Cubic Co4P6N12O from first principles

Co4P6N12O was derived from Zn4P6N12O (I-43m) by replacing Zn by Co.

Method
We optimised the atoms and lattice with plane-wave r2SCAN in VASP, keeping the symmetry. We then ran the hybrid HSE06 (VASP) on the result. For comparison we relaxed it with PBEsol (VASP) and the machine-learned potential PET-OMat-S.

Computing times, on virtual CPUs of a shared Intel Xeon server
Method | k-points | One run
r2SCAN (VASP) | 5×5×5 | not given
PBEsol (VASP) | 5×5×5 | not given
HSE06 (VASP) | 6×6×6 | not given
PET-OMat-S | n/a | under 1 s on 1 CPU
PBEsol+DMFT (w2dynamics) | 6×6×6 | 19 min on 8 CPUs
One run is the wall time to compute the 23-atom cell from scratch, at fixed geometry with those k-points, plus any analysis of its bands, orbitals and charges, which differs between methods. HSE06 (VASP) takes its exact exchange from every second k-point along each axis. DMFT's k-points and times are for primitive cells, which can have fewer atoms, and one run covers its bands and all the iterations of its loop.

The formation energy's elemental references include orthorhombic P. Bulk Co4P6N12O was computed with parallel spins. At its relaxed geometry under PBEsol, the lower of two antiparallel starts ends about 45 meV per magnetic atom lower, so the moment, gap and stability given are not the ground state's.

Structure
{"space_group": "I-43m (No. 217)", "abc_angstrom": [8.002, 8.002, 8.002], "angles": [90, 90, 90], "sites": [["N", "24g", 0.0987, 0.3624, 0.3624], ["O", "2a", 0, 0, 0], ["P", "12d", 0, 0.25, 0.5], ["Co", "8c", 0.3522, 0.3522, 0.3522]]}

Co has 3 N at 2.03 and 1 O at 2.05 Å; P has 4 N at 1.63 Å.

Properties
Band gap (eV): r2SCAN gives 1.56, HSE06 gives 3.95, PBEsol gives 0.20
Formation energy (eV/atom): r2SCAN gives −0.589, PBEsol gives −0.369
Spin moment per atom (μB): r2SCAN gives 0.52, HSE06 gives 0.52, PBEsol gives 0.52
Volume per atom (Å³): r2SCAN gives 11.14, PBEsol gives 11.01, PET-OMat-S gives 11.49
Bulk modulus (GPa): PET-OMat-S gives 151
Harmonic-mean electron mass (m_e): r2SCAN gives 1.967

In r2SCAN the valence edge is mainly Co d; the conduction edge is mainly Co d. Dynamical mean-field theory (PBEsol+DMFT in w2dynamics; U = 8.1 eV and J = 0.88 eV on Co d; a static U of 6 eV on N p and 8 eV on O p and 2 eV on P p) describes the paramagnet at 600 K. Such results depend on U and J, and a gap is typically 0.6 eV off. The paramagnet is an insulator, whose states are 90% Co d just below the gap and 80% just above. It has a gap of about 4.2 eV and unscreened d moments of up to 2.8 μB.

Stability
At 0 K, PET-OMat-S finds no imaginary vibration at the zone centre.